Tetragonal HfTiGe from first principles

The starting structure is a calculated one from the Alexandria database (agm002191121).

We optimised the atoms and lattice with plane-wave r2SCAN in our DFT code, keeping the symmetry. For comparison we relaxed it with the hybrid HSE06 (our DFT code), PBEsol (our DFT code) and the machine-learned potential SevenNet-l3i5.

Computing times, on virtual CPUs of a shared Intel Xeon server
Method | k-points | One run
r2SCAN (our DFT code) | 9×9×9 | 87 s on 1 CPU
r2SCAN (GPAW) | 9×9×9 | not given
PBEsol (our DFT code) | 9×9×9 | 66 s on 1 CPU
r2SCAN+rVV10 (VASP) | 9×9×9 | not given
MS-PBEl (VASP) | 9×9×9 | not given
HSE06 (our DFT code) | 7×7×7 | 56 s on 6 CPUs
HSE12s (our DFT code) | 7×7×7 | 74 s on 6 CPUs
SevenNet-l3i5 | n/a | under 1 s on 1 CPU
PBEsol+DMFT (w2dynamics) | 10×10×10 | not given
One run is the wall time to compute the 6-atom cell from scratch, at fixed geometry with those k-points, plus any analysis of its bands, orbitals and charges, which differs between methods. DMFT's k-points and times are for primitive cells, which can have fewer atoms, and one run covers its bands and all the iterations of its loop.

HSE06 tends to make a metal's bands too wide and its moments too large, so a GGA is often nearer to measurement. The density of states is a broadened average over interpolated bands, and can be 20% or more from the value at the Fermi level itself.

The crystal is tetragonal (I4/mmm). Its primitive cell in POSCAR format:
HfTiGe
1.0
0 -3.7821 0
-3.7821 0 0
1.8911 -1.8911 -7.3923
Ti Ge Hf
2 2 2
Direct
0.5 0 0
0 0.5 0
0.3684 0.6316 0.2632
0.6316 0.3684 0.7368
0.179 0.821 0.6421
0.821 0.179 0.3579

At 0 K, r2SCAN finds no imaginary vibration at the zone centre.

Formation energy (eV/atom): r2SCAN gives −0.727, HSE06 gives −0.723, PBEsol gives −0.735, SevenNet-l3i5 gives −0.703
Volume per atom (Å³): r2SCAN gives 17.62, HSE06 gives 17.64, PBEsol gives 17.20, SevenNet-l3i5 gives 17.88
Bulk modulus (GPa): HSE06 gives 143, PBEsol gives 141, SevenNet-l3i5 gives 122
Density of states at E_F (states/eV per atom): r2SCAN gives 0.84, HSE06 gives 0.73, PBEsol gives 0.87
Shear modulus (GPa): PBEsol gives 70, SevenNet-l3i5 gives 45
Highest phonon at Γ (cm⁻¹): r2SCAN gives 328, HSE06 gives 340, PBEsol gives 322, SevenNet-l3i5 gives 265

It has no band gap in r2SCAN, and the states at the Fermi level are mainly Ti d and Hf d. It has none in HSE06 or HSE12s either. Dynamical mean-field theory (PBEsol+DMFT in w2dynamics; U = 3.7 eV and J = 0.57 eV on Ti d) describes the paramagnet at 600 K. Such results depend on U and J. The paramagnet is a Fermi liquid. It has a mass enhancement of 1.3 and no large unscreened d moment.